Relaxed structures: GaAlAs2

One point defect at a time was put into GaAlAs2: Ga-on-As antisite (site 6 of 8); Al vacancy (site 1 of 4). The perfect cell has 48 atoms. Its lattice was held, and the atoms relaxed.

GaAlAs2 (P3m1), relaxed in PBEsol (GPAW):
{"group": "P3m1", "cell": {"a": 4.011, "c": 26.392}, "sites": [["Al", "1a", 0, 0, 0.6251], ["Al", "1a", 0, 0, 0.8748], ["Al", "1b", "1/3", "2/3", 0.5003], ["Al", "1b", "1/3", "2/3", 0.7499], ["As", "1a", 0, 0, 0.0311], ["As", "1a", 0, 0, 0.2814], ["As", "1a", 0, 0, 0.5316], ["As", "1a", 0, 0, 0.7813], ["As", "1b", "1/3", "2/3", 0.1563], ["As", "1b", "1/3", "2/3", 0.4068], ["As", "1b", "1/3", "2/3", 0.6564], ["As", "1b", "1/3", "2/3", 0.9059], ["Ga", "1a", 0, 0, 0.1248], ["Ga", "1a", 0, 0, 0.375], ["Ga", "1b", "1/3", "2/3", 0.2499], ["Ga", "1b", "1/3", "2/3", 0.9995]]}

A neutral Ga-on-As antisite (site 6 of 8) in GaAlAs2 (P3m1), 48-atom cell, relaxed in r2SCAN (VASP):
{"group": "P31m", "cell": {"a": 6.928, "c": 26.345}, "sites": [["Al", "1a", 0, 0, 0.2497], ["Al", "1a", 0, 0, 0.4957], ["Al", "2b", "1/3", "2/3", 0.2487], ["Al", "2b", "1/3", "2/3", 0.499], ["Al", "3c", 0, 0.3331, 0.1247], ["Al", "3c", 0, 0.3359, 0.3733], ["As", "1a", 0, 0, 0.0938], ["As", "1a", 0, 0, 0.343], ["As", "1a", 0, 0, 0.8449], ["As", "2b", "1/3", "2/3", 0.0938], ["As", "2b", "1/3", "2/3", 0.3415], ["As", "2b", "1/3", "2/3", 0.5939], ["As", "2b", "1/3", "2/3", 0.8456], ["As", "3c", 0, 0.3327, 0.2178], ["As", "3c", 0, 0.3332, 0.9695], ["As", "3c", 0, 0.3355, 0.7207], ["As", "3c", 0, 0.337, 0.4664], ["Ga", "1a", 0, 0, 0.0008], ["Ga", "1a", 0, 0, 0.5879], ["Ga", "1a", 0, 0, 0.7517], ["Ga", "2b", "1/3", "2/3", 0.0007], ["Ga", "2b", "1/3", "2/3", 0.7526], ["Ga", "3c", 0, 0.3266, 0.628], ["Ga", "3c", 0, 0.3328, 0.8765]]}

A neutral Ga-on-As antisite (site 6 of 8) in GaAlAs2 (P3m1), 48-atom cell, relaxed in PBEsol (GPAW):
{"group": "P31m", "cell": {"a": 6.948, "c": 26.392}, "sites": [["Al", "1a", 0, 0, 0.25], ["Al", "1a", 0, 0, 0.4948], ["Al", "2b", "1/3", "2/3", 0.2487], ["Al", "2b", "1/3", "2/3", 0.4991], ["Al", "3c", 0, 0.333, 0.125], ["Al", "3c", 0, 0.3362, 0.3732], ["As", "1a", 0, 0, 0.0942], ["As", "1a", 0, 0, 0.3434], ["As", "1a", 0, 0, 0.8448], ["As", "2b", "1/3", "2/3", 0.0944], ["As", "2b", "1/3", "2/3", 0.3416], ["As", "2b", "1/3", "2/3", 0.5938], ["As", "2b", "1/3", "2/3", 0.8456], ["As", "3c", 0, 0.3324, 0.2181], ["As", "3c", 0, 0.3332, 0.9698], ["As", "3c", 0, 0.3355, 0.7203], ["As", "3c", 0, 0.3375, 0.4663], ["Ga", "1a", 0, 0, 0.0011], ["Ga", "1a", 0, 0, 0.5875], ["Ga", "1a", 0, 0, 0.7513], ["Ga", "2b", "1/3", "2/3", 0.0011], ["Ga", "2b", "1/3", "2/3", 0.7524], ["Ga", "3c", 0, 0.3254, 0.6272], ["Ga", "3c", 0, 0.3327, 0.8765]]}

A neutral Al vacancy (site 1 of 4) in GaAlAs2 (P3m1), 48-atom cell, spin-polarized, relaxed in r2SCAN (VASP):
{"group": "P31m", "cell": {"a": 6.928, "c": 26.345}, "sites": [["Al", "1a", 0, 0, 0.3736], ["Al", "2b", "1/3", "2/3", 0.1231], ["Al", "2b", "1/3", "2/3", 0.3735], ["Al", "3c", 0, 0.6643, 0.2478], ["Al", "3c", 0, 0.6667, 0.499], ["As", "1a", 0, 0, 0.219], ["As", "1a", 0, 0, 0.4676], ["As", "1a", 0, 0, 0.7189], ["As", "1a", 0, 0, 0.9689], ["As", "2b", "1/3", "2/3", 0.2169], ["As", "2b", "1/3", "2/3", 0.4676], ["As", "2b", "1/3", "2/3", 0.7187], ["As", "2b", "1/3", "2/3", 0.9705], ["As", "3c", 0, 0.6661, 0.8443], ["As", "3c", 0, 0.6667, 0.593], ["As", "3c", 0, 0.6672, 0.3422], ["As", "3c", 0, 0.6868, 0.0959], ["Ga", "1a", 0, 0, 0.6253], ["Ga", "1a", 0, 0, 0.8762], ["Ga", "2b", "1/3", "2/3", 0.6251], ["Ga", "2b", "1/3", "2/3", 0.8772], ["Ga", "3c", 0, 0.6662, 0.7509], ["Ga", "3c", 0, 0.669, 0.0037]]}

A neutral Al vacancy (site 1 of 4) in GaAlAs2 (P3m1), 48-atom cell, spin-polarized, relaxed in PBEsol (GPAW) (doubtful):
{"group": "P31m", "cell": {"a": 6.948, "c": 26.392}, "sites": [["Al", "1a", 0, 0, 0.3734], ["Al", "2b", "1/3", "2/3", 0.1243], ["Al", "2b", "1/3", "2/3", 0.372], ["Al", "3c", 0, 0.6661, 0.4982], ["Al", "3c", 0, 0.6767, 0.2465], ["As", "1a", 0, 0, 0.208], ["As", "1a", 0, 0, 0.4674], ["As", "1a", 0, 0, 0.7191], ["As", "1a", 0, 0, 0.9696], ["As", "2b", "1/3", "2/3", 0.2179], ["As", "2b", "1/3", "2/3", 0.4665], ["As", "2b", "1/3", "2/3", 0.7189], ["As", "2b", "1/3", "2/3", 0.9724], ["As", "3c", 0, 0.6655, 0.8451], ["As", "3c", 0, 0.6665, 0.5926], ["As", "3c", 0, 0.6686, 0.3412], ["As", "3c", 0, 0.7004, 0.0983], ["Ga", "1a", 0, 0, 0.6249], ["Ga", "1a", 0, 0, 0.8765], ["Ga", "2b", "1/3", "2/3", 0.6248], ["Ga", "2b", "1/3", "2/3", 0.8784], ["Ga", "3c", 0, 0.6661, 0.7512], ["Ga", "3c", 0, 0.6703, 0.0055]]}
